Relaxed structures: Mo4Ir2PtAg

Superlattices of Mo4Ir2PtAg and W4Ir2PtAg were built with (010) interfaces. Each has n planes of Mo and then n of W, and n was varied. Indices refer to the conventional cell of the ordered crystal (Pmm2). Each stands free: its atoms and lattice relaxed, so the two kinds of layer share one in-plane lattice. The two pure crystals are given unstrained, in the same structure.

Mo4Ir2PtAg (Pmm2), relaxed in SG4 (VASP):
{"group": "Pmm2", "cell": {"a": 2.736, "b": 4.448, "c": 9.745}, "sites": [["Ag", "1c", 0.5, 0, 0.6695], ["Ir", "1c", 0.5, 0, 0.1644], ["Ir", "1d", 0.5, 0.5, 0.8354], ["Mo", "1a", 0, 0, 0.4124], ["Mo", "1a", 0, 0, 0.922], ["Mo", "1b", 0, 0.5, 0.0822], ["Mo", "1b", 0, 0.5, 0.5817], ["Pt", "1d", 0.5, 0.5, 0.3325]]}

Mo2W2Ir2PtAg (Pmm2), 1 + 1 superlattice, relaxed in PBEsol (VASP):
{"group": "Pmm2", "cell": {"a": 2.744, "b": 4.455, "c": 9.776}, "sites": [["Ag", "1c", 0.5, 0, 0.6693], ["Ir", "1c", 0.5, 0, 0.1636], ["Ir", "1d", 0.5, 0.5, 0.8351], ["Mo", "1b", 0, 0.5, 0.083], ["Mo", "1b", 0, 0.5, 0.5819], ["Pt", "1d", 0.5, 0.5, 0.3321], ["W", "1a", 0, 0, 0.4129], ["W", "1a", 0, 0, 0.9221]]}

Mo2W2Ir2PtAg (Pmm2), 1 + 1 superlattice, relaxed in SG4 (VASP):
{"group": "Pmm2", "cell": {"a": 2.743, "b": 4.455, "c": 9.77}, "sites": [["Ag", "1c", 0.5, 0, 0.6692], ["Ir", "1c", 0.5, 0, 0.1637], ["Ir", "1d", 0.5, 0.5, 0.8351], ["Mo", "1b", 0, 0.5, 0.0831], ["Mo", "1b", 0, 0.5, 0.582], ["Pt", "1d", 0.5, 0.5, 0.332], ["W", "1a", 0, 0, 0.4128], ["W", "1a", 0, 0, 0.9221]]}

Mo2W2Ir2PtAg (Pm), 2 + 2 superlattice, relaxed in PBEsol (VASP):
{"group": "Pm", "cell": {"a": 8.913, "b": 2.745, "c": 9.766, "beta": 90.0}, "sites": [["Ag", "1b", 0.0003, 0.5, 0.6686], ["Ag", "1b", 0.4996, 0.5, 0.6702], ["Ir", "1b", 0.2492, 0.5, 0.8349], ["Ir", "1b", 0.5006, 0.5, 0.1651], ["Ir", "1b", 0.7509, 0.5, 0.8354], ["Ir", "1b", 0.9993, 0.5, 0.1635], ["Mo", "1a", 0.2506, 0, 0.5815], ["Mo", "1a", 0.2511, 0, 0.0825], ["Mo", "1a", 0.4988, 0, 0.9216], ["Mo", "1a", 0.4995, 0, 0.4131], ["Pt", "1b", 0.2499, 0.5, 0.332], ["Pt", "1b", 0.7502, 0.5, 0.3333], ["W", "1a", 0.0007, 0, 0.4128], ["W", "1a", 0.0015, 0, 0.9214], ["W", "1a", 0.7486, 0, 0.0822], ["W", "1a", 0.7492, 0, 0.5819]]}

Mo2W2Ir2PtAg (Pm), 2 + 2 superlattice, relaxed in SG4 (VASP):
{"group": "Pm", "cell": {"a": 8.913, "b": 2.745, "c": 9.762, "beta": 90.0}, "sites": [["Ag", "1b", 0.0004, 0.5, 0.6685], ["Ag", "1b", 0.4996, 0.5, 0.6702], ["Ir", "1b", 0.2493, 0.5, 0.8348], ["Ir", "1b", 0.5005, 0.5, 0.1653], ["Ir", "1b", 0.7509, 0.5, 0.8354], ["Ir", "1b", 0.9993, 0.5, 0.1636], ["Mo", "1a", 0.2506, 0, 0.5816], ["Mo", "1a", 0.2511, 0, 0.0827], ["Mo", "1a", 0.4988, 0, 0.9216], ["Mo", "1a", 0.4994, 0, 0.413], ["Pt", "1b", 0.2499, 0.5, 0.3319], ["Pt", "1b", 0.7502, 0.5, 0.3332], ["W", "1a", 0.0007, 0, 0.4127], ["W", "1a", 0.0015, 0, 0.9213], ["W", "1a", 0.7485, 0, 0.0824], ["W", "1a", 0.7492, 0, 0.582]]}

W4Ir2PtAg (Pmm2), relaxed in PBEsol (VASP):
{"group": "Pmm2", "cell": {"a": 2.75, "b": 4.468, "c": 9.781}, "sites": [["Ag", "1c", 0.5, 0, 0.6695], ["Ir", "1c", 0.5, 0, 0.1642], ["Ir", "1d", 0.5, 0.5, 0.8349], ["Pt", "1d", 0.5, 0.5, 0.3323], ["W", "1a", 0, 0, 0.4133], ["W", "1a", 0, 0, 0.9211], ["W", "1b", 0, 0.5, 0.0828], ["W", "1b", 0, 0.5, 0.5819]]}

W4Ir2PtAg (Pmm2), relaxed in SG4 (VASP):
{"group": "Pmm2", "cell": {"a": 2.75, "b": 4.469, "c": 9.777}, "sites": [["Ag", "1c", 0.5, 0, 0.6695], ["Ir", "1c", 0.5, 0, 0.1643], ["Ir", "1d", 0.5, 0.5, 0.8348], ["Pt", "1d", 0.5, 0.5, 0.3323], ["W", "1a", 0, 0, 0.4132], ["W", "1a", 0, 0, 0.921], ["W", "1b", 0, 0.5, 0.0829], ["W", "1b", 0, 0.5, 0.582]]}
